Relaxed structures: RbZrBr3

Shear strain was applied to RbZrBr3 between [1-100] and [11-20]. The strain is the decrease of the right angle between them, in hundredths of a radian. Indices refer to the conventional cell of the ordered crystal (P63/mmc). Only the atoms relaxed in the strained cells.

RbZrBr3 (P63/mmc), +1.5% shear strain between [1-100] and [11-20], relaxed in PBEsol (Quantum ESPRESSO):
{"group": "P2_1/m", "cell": {"a": 7.8, "b": 5.665, "c": 7.851, "beta": 119.35}, "sites": [["Br", "2e", 0.1738, 0.75, 0.3476], ["Br", "2e", 0.1753, 0.75, 0.8244], ["Br", "2e", 0.3492, 0.25, 0.1745], ["Rb", "2e", 0.3332, 0.25, 0.6648], ["Zr", "2a", 0, 0, 0]]}

RbZrBr3 (P63/mmc), +3% shear strain between [1-100] and [11-20], relaxed in PBEsol (Quantum ESPRESSO):
{"group": "P2_1/m", "cell": {"a": 7.749, "b": 5.665, "c": 7.852, "beta": 118.71}, "sites": [["Br", "2e", 0.1728, 0.75, 0.346], ["Br", "2e", 0.176, 0.75, 0.8235], ["Br", "2e", 0.3491, 0.25, 0.1744], ["Rb", "2e", 0.3329, 0.25, 0.6628], ["Zr", "2a", 0, 0, 0]]}

RbZrBr3 (P63/mmc), +4.5% shear strain between [1-100] and [11-20], relaxed in PBEsol (Quantum ESPRESSO):
{"group": "P2_1/m", "cell": {"a": 7.698, "b": 5.665, "c": 7.853, "beta": 118.05}, "sites": [["Br", "2e", 0.1718, 0.75, 0.3444], ["Br", "2e", 0.1765, 0.75, 0.8223], ["Br", "2e", 0.349, 0.25, 0.1741], ["Rb", "2e", 0.3325, 0.25, 0.6608], ["Zr", "2a", 0, 0, 0]]}
